Monoclinic TaVSi4 from first principles

The starting structure is Materials Project mp-1217836.

Method
VASP relaxed the atoms and the lattice in PBE, with PBE PAW potentials (Si, V_pv, Ta_pv), a 520 eV cutoff, Gaussian smearing of 0.1 eV and 7×2×7 k-points along the computed cell's own vectors. The spins are collinear and spin–orbit coupling is left out, so no moment has an orbital part. An atom's moment is the part within a sphere round it, so the atoms' moments needn't add up to the cell's.

Computing times, on virtual CPUs of a shared Intel Xeon server
Method | k-points | Work | Runs | Total CPU time
PBE (VASP) | 7×2×7 | 1 cell of 18 atoms, relaxed | 4 | 3.9 h
A total includes any relaxation, mostly from another method's geometry, and further runs for band edges, spin states, other properties or references, whose cells and meshes can differ.

The PBE formation energy is against the pure elements, each relaxed by the same method, and has no fitted corrections. In a test on known compounds, such values lay typically 0.05 eV per atom from measured enthalpies, and over 0.18 in one case of ten. It doesn't show whether the crystal is stable against other compounds.

Structure
The crystal is monoclinic, P2 (No. 3), with a = 4.679 Å, b = 12.994 Å, c = 4.700 Å, β = 119.6°. These and the sites are of the conventional cell, and the computed one has 18 atoms.

Element | Site | Position | Spin moment in PBE (μB)
Si | 2e | 0.8350, 0.0782, 0.1551 | 0.00
Si | 2e | 0.8365, 0.5848, 0.1619 | 0.00
Si | 2e | 0.3233, 0.2535, 0.1560 | 0.00
Si | 2e | 0.3205, 0.7533, 0.1528 | 0.00
Si | 2e | 0.1572, 0.4180, 0.3164 | 0.00
Si | 2e | 0.1559, 0.9121, 0.3241 | 0.00
V | 1b | 0, 0.7489, 1/2 | 0.00
V | 1c | 1/2, 0.4188, 0 | 0.00
V | 1c | 1/2, 0.9158, 0 | 0.00
Ta | 1d | 1/2, 0.0826, 1/2 | 0.00
Ta | 1d | 1/2, 0.5856, 1/2 | 0.00
Ta | 1b | 0, 0.2485, 1/2 | 0.00

Results
Property | Method and value
Net spin moment of the 18-atom cell | PBE gives 0.00 μB
Formation energy | PBE gives −0.459 eV/atom
Volume | PBE gives 13.80 Å³ per atom

In PBE the state given has no atom with a moment of 0.1 μB or more, and no gap or one of under 0.1 eV. Its spins started with sizes of 2.5 μB on V. The crystal was first relaxed from a start with parallel spins, and two other patterns of signs were then tried at that geometry. Both ended with much the same moments as the first. An order that wasn't tried may lie lower. The relaxation kept the symmetry of the atoms and their starting spins. Any distortions of under 0.02 Å were then averaged out.